Relaxed structures: V2W4CN5

The amount of S in V2W4CN5 was varied, by putting it in place of one N atom (site 5 of 5) in cells of 48 and 12 atoms. In each cell the atoms and the lattice relaxed.

V2W4CN5 (P3m1), relaxed in r2SCAN (our DFT code):
{"group": "P3m1", "cell": {"a": 2.834, "c": 16.76}, "sites": [["C", "1a", 0, 0, 0.4998], ["N", "1a", 0, 0, 0.0063], ["N", "1a", 0, 0, 0.1742], ["N", "1a", 0, 0, 0.332], ["N", "1a", 0, 0, 0.6609], ["N", "1a", 0, 0, 0.8272], ["V", "1b", "1/3", "2/3", 0.2531], ["V", "1b", "1/3", "2/3", 0.5793], ["W", "1b", "1/3", "2/3", 0.0904], ["W", "1b", "1/3", "2/3", 0.4168], ["W", "1b", "1/3", "2/3", 0.7433], ["W", "1b", "1/3", "2/3", 0.9168]]}

V2W4CN5 (P3m1), relaxed in PBEsol (our DFT code):
{"group": "P3m1", "cell": {"a": 2.821, "c": 16.676}, "sites": [["C", "1a", 0, 0, 0.5001], ["N", "1a", 0, 0, 0.0059], ["N", "1a", 0, 0, 0.1748], ["N", "1a", 0, 0, 0.3317], ["N", "1a", 0, 0, 0.66], ["N", "1a", 0, 0, 0.8274], ["V", "1b", "1/3", "2/3", 0.253], ["V", "1b", "1/3", "2/3", 0.5798], ["W", "1b", "1/3", "2/3", 0.0903], ["W", "1b", "1/3", "2/3", 0.4167], ["W", "1b", "1/3", "2/3", 0.7434], ["W", "1b", "1/3", "2/3", 0.9167]]}

V2W4CN5 (P3m1), relaxed in MS-B86bl (VASP):
{"group": "P3m1", "cell": {"a": 2.837, "c": 16.809}, "sites": [["C", "1a", 0, 0, 0.4998], ["N", "1a", 0, 0, 0.0059], ["N", "1a", 0, 0, 0.1744], ["N", "1a", 0, 0, 0.3319], ["N", "1a", 0, 0, 0.6607], ["N", "1a", 0, 0, 0.8274], ["V", "1b", "1/3", "2/3", 0.253], ["V", "1b", "1/3", "2/3", 0.5796], ["W", "1b", "1/3", "2/3", 0.0902], ["W", "1b", "1/3", "2/3", 0.4169], ["W", "1b", "1/3", "2/3", 0.7435], ["W", "1b", "1/3", "2/3", 0.9167]]}

V2W4CN5 (P3m1), relaxed in HSE06 (our DFT code):
{"group": "P3m1", "cell": {"a": 2.817, "c": 16.683}, "sites": [["C", "1a", 0, 0, 0.5], ["N", "1a", 0, 0, 0.0076], ["N", "1a", 0, 0, 0.1751], ["N", "1a", 0, 0, 0.3318], ["N", "1a", 0, 0, 0.6602], ["N", "1a", 0, 0, 0.826], ["V", "1b", "1/3", "2/3", 0.2534], ["V", "1b", "1/3", "2/3", 0.5789], ["W", "1b", "1/3", "2/3", 0.0909], ["W", "1b", "1/3", "2/3", 0.4167], ["W", "1b", "1/3", "2/3", 0.7426], ["W", "1b", "1/3", "2/3", 0.9168]]}

S substituting for N (site 5 of 5) in V2W4CN5 (P3m1), 5% S, relaxed in r2SCAN (our DFT code) (doubtful: the cells may differ in a second way, such as a distortion that only some of them made, so their differences needn't come from the stated change):
{"group": "P3m1", "cell": {"a": 5.654, "c": 17.687}, "sites": [["C", "1a", 0, 0, 0.4942], ["C", "3d", 0.0008, 0.5004, 0.4937], ["N", "1a", 0, 0, 0.0275], ["N", "1a", 0, 0, 0.1854], ["N", "1a", 0, 0, 0.3348], ["N", "1a", 0, 0, 0.6492], ["N", "3d", 0.0013, 0.5007, 0.6453], ["N", "3d", 0.0087, 0.5043, 0.0316], ["N", "3d", 0.5, 0, 0.3342], ["N", "3d", 0.5004, 0.0008, 0.1851], ["N", "3d", 0.5061, 0.0121, 0.7951], ["S", "1a", 0, 0, 0.8298], ["V", "1c", "2/3", "1/3", 0.2597], ["V", "1c", "2/3", "1/3", 0.568], ["V", "3d", 0.1663, 0.3326, 0.57], ["V", "3d", 0.1671, 0.3343, 0.2607], ["W", "1c", "2/3", "1/3", 0.1025], ["W", "1c", "2/3", "1/3", 0.4152], ["W", "1c", "2/3", "1/3", 0.7207], ["W", "1c", "2/3", "1/3", 0.8822], ["W", "3d", 0.161, 0.3221, 0.9453], ["W", "3d", 0.1666, 0.3333, 0.4154], ["W", "3d", 0.168, 0.3361, 0.7268], ["W", "3d", 0.1684, 0.3368, 0.1071]]}

S substituting for N (site 5 of 5) in V2W4CN5 (P3m1), 5% S, relaxed in PBEsol (our DFT code) (doubtful: the cells may differ in a second way, such as a distortion that only some of them made, so their differences needn't come from the stated change):
{"group": "P3m1", "cell": {"a": 5.631, "c": 17.474}, "sites": [["C", "1a", 0, 0, 0.4951], ["C", "3d", 0.0009, 0.5004, 0.4946], ["N", "1a", 0, 0, 0.0247], ["N", "1a", 0, 0, 0.1844], ["N", "1a", 0, 0, 0.3341], ["N", "1a", 0, 0, 0.6497], ["N", "3d", 0.0007, 0.5003, 0.6461], ["N", "3d", 0.0078, 0.5039, 0.0283], ["N", "3d", 0.5, 0, 0.3336], ["N", "3d", 0.5004, 0.0008, 0.1841], ["N", "3d", 0.5054, 0.0108, 0.7988], ["S", "1a", 0, 0, 0.8324], ["V", "1c", "2/3", "1/3", 0.2586], ["V", "1c", "2/3", "1/3", 0.5697], ["V", "3d", 0.1662, 0.3324, 0.5716], ["V", "3d", 0.1671, 0.3343, 0.2597], ["W", "1c", "2/3", "1/3", 0.1004], ["W", "1c", "2/3", "1/3", 0.4152], ["W", "1c", "2/3", "1/3", 0.7232], ["W", "1c", "2/3", "1/3", 0.8857], ["W", "3d", 0.1627, 0.3254, 0.9426], ["W", "3d", 0.1667, 0.3333, 0.4155], ["W", "3d", 0.1679, 0.3357, 0.7288], ["W", "3d", 0.1682, 0.3364, 0.1051]]}

S substituting for N (site 5 of 5) in V2W4CN5 (P3m1), 5% S, relaxed in HSE06 (our DFT code) (doubtful: the cells may differ in a second way, such as a distortion that only some of them made, so their differences needn't come from the stated change):
{"group": "P3m1", "cell": {"a": 5.622, "c": 17.634}, "sites": [["C", "1a", 0, 0, 0.4942], ["C", "3d", 0.0007, 0.5004, 0.4937], ["N", "1a", 0, 0, 0.0287], ["N", "1a", 0, 0, 0.1864], ["N", "1a", 0, 0, 0.3347], ["N", "1a", 0, 0, 0.6485], ["N", "3d", 0.0018, 0.5009, 0.6449], ["N", "3d", 0.0089, 0.5044, 0.0329], ["N", "3d", 0.5001, 0.0001, 0.3342], ["N", "3d", 0.5004, 0.0008, 0.1859], ["N", "3d", 0.5065, 0.013, 0.794], ["S", "1a", 0, 0, 0.8272], ["V", "1c", "2/3", "1/3", 0.2602], ["V", "1c", "2/3", "1/3", 0.5673], ["V", "3d", 0.1663, 0.3326, 0.5692], ["V", "3d", 0.1673, 0.3345, 0.261], ["W", "1c", "2/3", "1/3", 0.1035], ["W", "1c", "2/3", "1/3", 0.4149], ["W", "1c", "2/3", "1/3", 0.7196], ["W", "1c", "2/3", "1/3", 0.8814], ["W", "3d", 0.1603, 0.3207, 0.9466], ["W", "3d", 0.1666, 0.3332, 0.4152], ["W", "3d", 0.1682, 0.3365, 0.7257], ["W", "3d", 0.1684, 0.3368, 0.1079]]}

S substituting for N (site 5 of 5) in V2W4CN5 (P3m1), 20% S, relaxed in r2SCAN (our DFT code):
12
Lattice="2.8607 0 0 -1.4304 2.4775 0 0 0 17.5606" pbc="T T T"
N 0 0 0.436
W 0 1.652 1.792
N 0 0 3.185
V 0 1.652 4.509
N 0 0 5.817
W 0 1.652 7.244
C 0 0 8.617
V 0 1.652 9.963
N 0 0 11.306
W 0 1.652 12.697
S 0 0 14.525
W 0 1.652 16.491

S substituting for N (site 5 of 5) in V2W4CN5 (P3m1), 20% S, relaxed in PBEsol (our DFT code):
12
Lattice="2.8441 0 0 -1.4221 2.4631 0 0 0 17.4859" pbc="T T T"
N 0 0 0.427
W 0 1.642 1.786
N 0 0 3.181
V 0 1.642 4.488
N 0 0 5.788
W 0 1.642 7.208
C 0 0 8.584
V 0 1.642 9.924
N 0 0 11.245
W 0 1.642 12.641
S 0 0 14.477
W 0 1.642 16.425

S substituting for N (site 5 of 5) in V2W4CN5 (P3m1), 20% S, relaxed in MS-B86bl (VASP):
12
Lattice="2.86 0 0 -1.43 2.4768 0 0 0 17.6215" pbc="T T T"
N 0 0 0.433
W 0 1.651 1.798
N 0 0 3.199
V 0 1.651 4.521
N 0 0 5.836
W 0 1.651 7.266
C 0 0 8.647
V 0 1.651 9.994
N 0 0 11.343
W 0 1.651 12.745
S 0 0 14.586
W 0 1.651 16.551

S substituting for N (site 5 of 5) in V2W4CN5 (P3m1), 20% S, relaxed in HSE06 (our DFT code):
12
Lattice="2.842 0 0 -1.421 2.4612 0 0 0 17.5195" pbc="T T T"
N 0 0 0.459
W 0 1.641 1.806
N 0 0 3.197
V 0 1.641 4.505
N 0 0 5.799
W 0 1.641 7.221
C 0 0 8.597
V 0 1.641 9.925
N 0 0 11.263
W 0 1.641 12.646
S 0 0 14.454
W 0 1.641 16.484
